Relaxed structures: In2CO

In In2CO, one O atom in 9 was replaced by H, N or Cl. All runs used one cell of 36 atoms, in which the atoms and the lattice relaxed.

H substituting for O in In2CO (P3m1), 1 in 9, relaxed in PBE:
36
Lattice="0 6.4704 5.6873 -5.5763 3.2417 -5.6948 -5.5763 -3.2417 5.6948" pbc="T T T"
In -5.576 3.242 -3.075
H -5.576 3.873 -0.714
In -5.576 0.948 -0.015
In -9.276 1.074 -0.003
In -1.876 1.074 -0.003
In -7.458 4.36 0.003
In -3.694 4.36 0.003
In -5.576 7.546 0.04
C -9.286 1.075 2.205
C -5.576 1.057 2.201
C -1.866 1.075 2.205
C -7.435 4.301 2.19
C -3.716 4.301 2.19
C -5.576 7.537 2.271
In -7.445 -0.017 2.688
In -3.706 -0.017 2.688
In -9.292 3.225 2.677
In -5.576 3.218 2.673
In -1.86 3.225 2.677
In -7.438 6.44 2.716
In -3.713 6.44 2.716
O -7.432 -0.001 4.974
O -3.719 -0.001 4.974
O -5.576 3.221 4.988
O -9.272 3.256 4.988
O -1.88 3.256 4.988
O -7.483 6.346 5
O -3.668 6.346 5
In -5.576 1.066 5.71
In -7.434 4.262 5.763
In -3.717 4.262 5.763
C -5.576 1.064 7.91
C -7.432 4.292 7.961
C -3.719 4.292 7.961
In -5.576 3.204 8.416
O -5.576 3.209 10.707

N substituting for O in In2CO (P3m1), 1 in 9, relaxed in PBE:
{"group": "R3m", "cell": {"a": 11.04, "c": 17.405}, "sites": [["C", "9b", 0.1104, 0.5552, 0.1303], ["C", "9b", 0.1107, 0.5554, 0.4625], ["C", "9b", 0.1109, 0.2218, 0.1273], ["In", "3a", 0, 0, 0.1621], ["In", "3a", 0, 0, 0.4937], ["In", "3a", 0, 0, 0.825], ["In", "9b", 0.1069, 0.2138, 0.3371], ["In", "9b", 0.11, 0.555, 0.3366], ["In", "9b", 0.1108, 0.5554, 0.669], ["In", "18c", 0.0002, 0.3341, 0.8259], ["N", "3a", 0, 0, 0.2899], ["O", "3a", 0, 0, 0.6263], ["O", "3a", 0, 0, 0.9574], ["O", "18c", 0, 0.3329, 0.6253]]}

Cl substituting for O in In2CO (P3m1), 1 in 9, relaxed in PBE:
{"group": "R3m", "cell": {"a": 11.215, "c": 17.541}, "sites": [["C", "9b", 0.1085, 0.5542, 0.7889], ["C", "9b", 0.1089, 0.5545, 0.1353], ["C", "9b", 0.111, 0.5555, 0.4656], ["Cl", "3a", 0, 0, 0.2887], ["In", "3a", 0, 0, 0.1343], ["In", "3a", 0, 0, 0.4907], ["In", "3a", 0, 0, 0.8274], ["In", "9b", 0.073, 0.5365, 0.0138], ["In", "9b", 0.1056, 0.5528, 0.6636], ["In", "9b", 0.1097, 0.2194, 0.6718], ["In", "18c", 0.0009, 0.3303, 0.1596], ["O", "3a", 0, 0, 0.6262], ["O", "3a", 0, 0, 0.9589], ["O", "18c", 0.007, 0.3391, 0.2915]]}
